Relaxed structures: Ta4Mo4S2Se13I

A second I atom was put on Se sites at different distances from the first, in I-doped Ta2Mo2SSe7. All runs used one cell of 24 atoms, in which the atoms and the lattice relaxed.

Ta4Mo4S2Se13I (Cm), relaxed in r2SCAN+D3(BJ):
{"group": "Cm", "cell": {"a": 11.701, "b": 6.749, "c": 14.24, "beta": 114.08}, "sites": [["I", "2a", 0.1167, 0, 0.895], ["Mo", "2a", 0.2074, 0.5, 0.7466], ["Mo", "2a", 0.2144, 0, 0.7484], ["Mo", "4b", 0.0434, 0.2473, 0.2531], ["S", "4b", 0.3465, 0.2524, 0.862], ["Se", "2a", 0.0233, 0.5, 0.3782], ["Se", "2a", 0.024, 0, 0.3799], ["Se", "2a", 0.1074, 0.5, 0.8769], ["Se", "2a", 0.3979, 0.5, 0.1253], ["Se", "2a", 0.3998, 0, 0.1276], ["Se", "2a", 0.4777, 0, 0.6182], ["Se", "2a", 0.4822, 0.5, 0.6269], ["Se", "4b", 0.1439, 0.2511, 0.1249], ["Se", "4b", 0.2241, 0.2501, 0.618], ["Se", "4b", 0.2718, 0.2503, 0.3807], ["Ta", "2a", 0.2908, 0, 0.2525], ["Ta", "2a", 0.2927, 0.5, 0.2527], ["Ta", "4b", 0.4532, 0.2407, 0.7473]]}

Ta4Mo4S2Se13I (Cm), relaxed in rVV10:
{"group": "Cm", "cell": {"a": 11.875, "b": 6.848, "c": 14.385, "beta": 114.18}, "sites": [["I", "2a", 0.1172, 0, 0.8964], ["Mo", "2a", 0.2079, 0.5, 0.747], ["Mo", "2a", 0.2152, 0, 0.7489], ["Mo", "4b", 0.0428, 0.2475, 0.2528], ["S", "4b", 0.347, 0.2525, 0.8633], ["Se", "2a", 0.024, 0.5, 0.3796], ["Se", "2a", 0.0247, 0, 0.3812], ["Se", "2a", 0.1082, 0.5, 0.8787], ["Se", "2a", 0.397, 0.5, 0.1232], ["Se", "2a", 0.399, 0, 0.1255], ["Se", "2a", 0.4773, 0, 0.6173], ["Se", "2a", 0.4818, 0.5, 0.6262], ["Se", "4b", 0.1433, 0.2512, 0.1236], ["Se", "4b", 0.2234, 0.2502, 0.6168], ["Se", "4b", 0.2722, 0.2503, 0.3815], ["Ta", "2a", 0.2915, 0, 0.2522], ["Ta", "2a", 0.2934, 0.5, 0.2524], ["Ta", "4b", 0.4528, 0.2403, 0.7477]]}

Ta2Mo2SSe6I (Pm), close pair, relaxed in r2SCAN+D3(BJ):
{"group": "Pm", "cell": {"a": 5.857, "b": 3.387, "c": 13.13, "beta": 90.15}, "sites": [["I", "1b", 0.1621, 0.5, 0.8916], ["Mo", "1a", 0.6658, 0, 0.2548], ["Mo", "1b", 0.8233, 0.5, 0.7449], ["S", "1a", 0.6684, 0, 0.8581], ["Se", "1a", 0.3358, 0, 0.3806], ["Se", "1a", 0.3365, 0, 0.1281], ["Se", "1a", 0.6713, 0, 0.6152], ["Se", "1b", 0.1638, 0.5, 0.6211], ["Se", "1b", 0.8276, 0.5, 0.1294], ["Se", "1b", 0.8307, 0.5, 0.3792], ["Ta", "1a", 0.3473, 0, 0.7426], ["Ta", "1b", 0.1675, 0.5, 0.2543]]}

Ta2Mo2SSe6I (Pm), close pair, relaxed in rVV10:
{"group": "Pm", "cell": {"a": 5.943, "b": 3.439, "c": 13.252, "beta": 90.15}, "sites": [["I", "1a", 0.162, 0, 0.8931], ["Mo", "1a", 0.8225, 0, 0.7453], ["Mo", "1b", 0.6671, 0.5, 0.2547], ["S", "1b", 0.6678, 0.5, 0.8591], ["Se", "1a", 0.1635, 0, 0.6202], ["Se", "1a", 0.8276, 0, 0.1276], ["Se", "1a", 0.8309, 0, 0.3806], ["Se", "1b", 0.3361, 0.5, 0.3816], ["Se", "1b", 0.3371, 0.5, 0.127], ["Se", "1b", 0.6713, 0.5, 0.614], ["Ta", "1a", 0.1665, 0, 0.2542], ["Ta", "1b", 0.3477, 0.5, 0.7427]]}

Ta2Mo2SSe6I (Cm), middle pair, relaxed in r2SCAN+D3(BJ):
{"group": "Cm", "cell": {"a": 11.731, "b": 6.774, "c": 14.299, "beta": 113.8}, "sites": [["I", "2a", 0.1065, 0.5, 0.891], ["I", "2a", 0.3866, 0, 0.1062], ["Mo", "2a", 0.289, 0, 0.2527], ["Mo", "2a", 0.2944, 0.5, 0.2543], ["Mo", "4b", 0.4522, 0.2549, 0.7448], ["S", "4b", 0.1571, 0.2515, 0.1401], ["Se", "2a", 0.0195, 0.5, 0.3738], ["Se", "2a", 0.0234, 0, 0.381], ["Se", "2a", 0.0969, 0, 0.8698], ["Se", "2a", 0.3975, 0.5, 0.1262], ["Se", "2a", 0.4734, 0.5, 0.6187], ["Se", "2a", 0.4762, 0, 0.6232], ["Se", "4b", 0.2264, 0.2503, 0.6165], ["Se", "4b", 0.2773, 0.2495, 0.3819], ["Se", "4b", 0.3503, 0.2509, 0.871], ["Ta", "2a", 0.2039, 0, 0.7437], ["Ta", "2a", 0.2066, 0.5, 0.7429], ["Ta", "4b", 0.0497, 0.243, 0.254]]}

Ta2Mo2SSe6I (Cm), middle pair, relaxed in rVV10:
{"group": "Cm", "cell": {"a": 11.907, "b": 6.876, "c": 14.438, "beta": 113.89}, "sites": [["I", "2a", 0.1071, 0.5, 0.8927], ["I", "2a", 0.3861, 0, 0.1047], ["Mo", "2a", 0.2882, 0, 0.2522], ["Mo", "2a", 0.294, 0.5, 0.2539], ["Mo", "4b", 0.4523, 0.2554, 0.7451], ["S", "4b", 0.1566, 0.2516, 0.1389], ["Se", "2a", 0.0197, 0.5, 0.3744], ["Se", "2a", 0.0238, 0, 0.3819], ["Se", "2a", 0.0977, 0, 0.8717], ["Se", "2a", 0.3969, 0.5, 0.1245], ["Se", "2a", 0.473, 0.5, 0.6175], ["Se", "2a", 0.4757, 0, 0.6221], ["Se", "4b", 0.2258, 0.2502, 0.6153], ["Se", "4b", 0.278, 0.2495, 0.3832], ["Se", "4b", 0.3508, 0.2511, 0.8726], ["Ta", "2a", 0.2039, 0, 0.744], ["Ta", "2a", 0.2066, 0.5, 0.7431], ["Ta", "4b", 0.05, 0.2425, 0.2536]]}

Ta2Mo2SSe6I (Cm), far pair, relaxed in r2SCAN+D3(BJ):
{"group": "Cm", "cell": {"a": 11.735, "b": 6.774, "c": 14.4, "beta": 114.03}, "sites": [["I", "2a", 0.3809, 0, 0.104], ["I", "2a", 0.4703, 0.5, 0.6082], ["Mo", "2a", 0.2837, 0, 0.2489], ["Mo", "2a", 0.2893, 0.5, 0.251], ["Mo", "4b", 0.4583, 0.2427, 0.7506], ["S", "4b", 0.1514, 0.252, 0.1372], ["Se", "2a", 0.0151, 0.5, 0.3698], ["Se", "2a", 0.0195, 0, 0.3766], ["Se", "2a", 0.1019, 0, 0.8711], ["Se", "2a", 0.105, 0.5, 0.8775], ["Se", "2a", 0.3909, 0.5, 0.1233], ["Se", "2a", 0.4802, 0, 0.6259], ["Se", "4b", 0.231, 0.2503, 0.6249], ["Se", "4b", 0.2724, 0.2485, 0.3775], ["Se", "4b", 0.3606, 0.2511, 0.8788], ["Ta", "2a", 0.2111, 0.5, 0.7523], ["Ta", "2a", 0.2162, 0, 0.7531], ["Ta", "4b", 0.0443, 0.243, 0.25]]}

Ta2Mo2SSe6I (Cm), far pair, relaxed in rVV10:
{"group": "Cm", "cell": {"a": 11.909, "b": 6.876, "c": 14.541, "beta": 114.14}, "sites": [["I", "2a", 0.2771, 0.5, 0.8973], ["I", "2a", 0.3627, 0.5, 0.3926], ["Mo", "2a", 0.034, 0.5, 0.7514], ["Mo", "2a", 0.0378, 0, 0.7492], ["Mo", "4b", 0.2078, 0.2415, 0.2493], ["S", "4b", 0.0143, 0.2479, 0.864], ["Se", "2a", 0.1421, 0, 0.6223], ["Se", "2a", 0.1446, 0.5, 0.6293], ["Se", "2a", 0.2271, 0, 0.1205], ["Se", "2a", 0.2304, 0.5, 0.1277], ["Se", "2a", 0.2679, 0, 0.8784], ["Se", "2a", 0.3555, 0, 0.3759], ["Se", "4b", 0.1069, 0.2502, 0.3765], ["Se", "4b", 0.394, 0.2484, 0.6211], ["Se", "4b", 0.4814, 0.2486, 0.1196], ["Ta", "2a", 0.4588, 0, 0.2477], ["Ta", "2a", 0.4638, 0.5, 0.2466], ["Ta", "4b", 0.2945, 0.2425, 0.7502]]}

Ta2Mo2SSe7 (Cm), relaxed in r2SCAN+D3(BJ):
{"group": "Cm", "cell": {"a": 11.669, "b": 6.733, "c": 14.053, "beta": 114.44}, "sites": [["Mo", "2a", 0.2131, 0, 0.7529], ["Mo", "2a", 0.2131, 0.5, 0.7529], ["Mo", "4b", 0.0427, 0.25, 0.249], ["S", "4b", 0.3492, 0.25, 0.8703], ["Se", "2a", 0.0234, 0, 0.3769], ["Se", "2a", 0.0234, 0.5, 0.3769], ["Se", "2a", 0.1102, 0.5, 0.8823], ["Se", "2a", 0.1102, 0, 0.8823], ["Se", "2a", 0.3959, 0.5, 0.1206], ["Se", "2a", 0.3959, 0, 0.1206], ["Se", "2a", 0.4811, 0.5, 0.6255], ["Se", "2a", 0.4811, 0, 0.6255], ["Se", "4b", 0.1414, 0.25, 0.1182], ["Se", "4b", 0.2252, 0.25, 0.6213], ["Se", "4b", 0.2721, 0.25, 0.3797], ["Ta", "2a", 0.2893, 0.5, 0.2488], ["Ta", "2a", 0.2893, 0, 0.2488], ["Ta", "4b", 0.4565, 0.2501, 0.7545]]}

Ta2Mo2SSe7 (Cm), relaxed in rVV10:
{"group": "Cm", "cell": {"a": 11.845, "b": 6.832, "c": 14.2, "beta": 114.54}, "sites": [["Mo", "2a", 0.2131, 0, 0.7531], ["Mo", "2a", 0.2132, 0.5, 0.7531], ["Mo", "4b", 0.0418, 0.25, 0.249], ["S", "4b", 0.3495, 0.25, 0.8709], ["Se", "2a", 0.0242, 0.5, 0.3787], ["Se", "2a", 0.0242, 0, 0.3787], ["Se", "2a", 0.1108, 0.5, 0.8838], ["Se", "2a", 0.1108, 0, 0.8838], ["Se", "2a", 0.3951, 0.5, 0.1187], ["Se", "2a", 0.3951, 0, 0.1187], ["Se", "2a", 0.4805, 0.5, 0.6243], ["Se", "2a", 0.4805, 0, 0.6243], ["Se", "4b", 0.1409, 0.25, 0.1173], ["Se", "4b", 0.2247, 0.25, 0.62], ["Se", "4b", 0.2723, 0.25, 0.3806], ["Ta", "2a", 0.2904, 0, 0.2489], ["Ta", "2a", 0.2904, 0.5, 0.2489], ["Ta", "4b", 0.4566, 0.2501, 0.7547]]}
